Relaxed structures: La2FeAlO6

One point defect at a time was put into La2FeAlO6: Al vacancy; Fe vacancy; La vacancy. The perfect cell has 40 atoms. Its lattice was held, and the atoms relaxed.

La2FeAlO6 (I4/m), spin-polarized, not the ground state, relaxed in PBEsol:
{"group": "I4/m", "cell": {"a": 5.412, "c": 7.756}, "sites": [["Al", "2a", 0, 0, 0], ["Fe", "2b", 0, 0, 0.5], ["La", "4d", 0, 0.5, 0.25], ["O", "4e", 0, 0, 0.2437], ["O", "8h", 0.1934, 0.2932, 0]]}

A neutral Al vacancy in La2FeAlO6 (I4/m), 40-atom cell, spin-polarized, not the ground state, relaxed in PBEsol:
{"group": "I4/m", "cell": {"a": 7.654, "c": 15.512}, "sites": [["Al", "2b", 0, 0, 0.5], ["Al", "4d", 0, 0.5, 0.25], ["Fe", "4c", 0, 0.5, 0], ["Fe", "4e", 0, 0, 0.2544], ["La", "16i", 0.2428, 0.2435, 0.1229], ["O", "4e", 0, 0, 0.1387], ["O", "4e", 0, 0, 0.3739], ["O", "8g", 0, 0.5, 0.127], ["O", "8h", 0.0401, 0.2699, 0], ["O", "8h", 0.0549, 0.2392, 0.5], ["O", "16i", 0.0506, 0.7436, 0.2522]]}

A neutral Al vacancy in La2FeAlO6 (I4/m), 40-atom cell, spin-polarized, not the ground state, relaxed in r2SCAN:
{"group": "I4/m", "cell": {"a": 7.696, "c": 15.561}, "sites": [["Al", "2b", 0, 0, 0.5], ["Al", "4d", 0, 0.5, 0.25], ["Fe", "4c", 0, 0.5, 0], ["Fe", "4e", 0, 0, 0.2544], ["La", "16i", 0.2428, 0.2428, 0.123], ["O", "4e", 0, 0, 0.1356], ["O", "4e", 0, 0, 0.377], ["O", "8g", 0, 0.5, 0.1268], ["O", "8h", 0.0367, 0.2701, 0], ["O", "8h", 0.0495, 0.2417, 0.5], ["O", "16i", 0.0481, 0.7423, 0.2522]]}

A neutral Fe vacancy in La2FeAlO6 (I4/m), 40-atom cell, spin-polarized, not the ground state, relaxed in PBEsol:
{"group": "I4/m", "cell": {"a": 7.654, "c": 15.512}, "sites": [["Al", "4c", 0, 0.5, 0], ["Al", "4e", 0, 0, 0.2571], ["Fe", "2b", 0, 0, 0.5], ["Fe", "4d", 0, 0.5, 0.25], ["La", "16i", 0.2349, 0.7613, 0.1209], ["O", "4e", 0, 0, 0.1393], ["O", "4e", 0, 0, 0.377], ["O", "8g", 0, 0.5, 0.1283], ["O", "8h", 0.037, 0.7294, 0], ["O", "8h", 0.0502, 0.7572, 0.5], ["O", "16i", 0.0404, 0.2546, 0.253]]}

A neutral Fe vacancy in La2FeAlO6 (I4/m), 40-atom cell, spin-polarized, not the ground state, relaxed in r2SCAN (doubtful):
{"group": "I4/m", "cell": {"a": 7.696, "c": 15.561}, "sites": [["Al", "4c", 0, 0.5, 0], ["Al", "4e", 0, 0, 0.2572], ["Fe", "2b", 0, 0, 0.5], ["Fe", "4d", 0, 0.5, 0.25], ["La", "16i", 0.2325, 0.7635, 0.1206], ["O", "4e", 0, 0, 0.1396], ["O", "4e", 0, 0, 0.3805], ["O", "8g", 0, 0.5, 0.1211], ["O", "8h", 0.0363, 0.7301, 0], ["O", "8h", 0.0514, 0.7619, 0.5], ["O", "16i", 0.0382, 0.2492, 0.2557]]}

A neutral La vacancy in La2FeAlO6 (I4/m), 40-atom cell, spin-polarized, not the ground state, relaxed in PBEsol:
{"group": "I-4", "cell": {"a": 7.654, "c": 15.512}, "sites": [["Al", "8g", 0.2449, 0.2458, 0.6229], ["Fe", "8g", 0.246, 0.7539, 0.6225], ["La", "2a", 0, 0, 0], ["La", "2c", 0, 0.5, 0.25], ["La", "2d", 0, 0.5, 0.75], ["La", "4e", 0, 0, 0.2499], ["La", "4f", 0, 0.5, 0.0007], ["O", "8g", 0.0038, 0.2921, 0.6255], ["O", "8g", 0.0056, 0.2296, 0.3672], ["O", "8g", 0.0062, 0.2825, 0.1263], ["O", "8g", 0.0062, 0.2155, 0.8731], ["O", "8g", 0.2346, 0.7617, 0.9972], ["O", "8g", 0.2447, 0.2526, 0.7462]]}

A neutral La vacancy in La2FeAlO6 (I4/m), 40-atom cell, spin-polarized, not the ground state, relaxed in r2SCAN:
{"group": "I-4", "cell": {"a": 7.696, "c": 15.561}, "sites": [["Al", "8g", 0.2446, 0.2457, 0.6232], ["Fe", "8g", 0.2452, 0.2455, 0.3782], ["La", "2a", 0, 0, 0], ["La", "2c", 0, 0.5, 0.25], ["La", "2d", 0, 0.5, 0.75], ["La", "4e", 0, 0, 0.2497], ["La", "4f", 0, 0.5, 0.0008], ["O", "8g", 0.0007, 0.287, 0.6257], ["O", "8g", 0.0008, 0.2768, 0.1263], ["O", "8g", 0.0029, 0.2352, 0.3674], ["O", "8g", 0.0048, 0.2206, 0.8731], ["O", "8g", 0.2359, 0.7626, 0.995], ["O", "8g", 0.2458, 0.2534, 0.744]]}
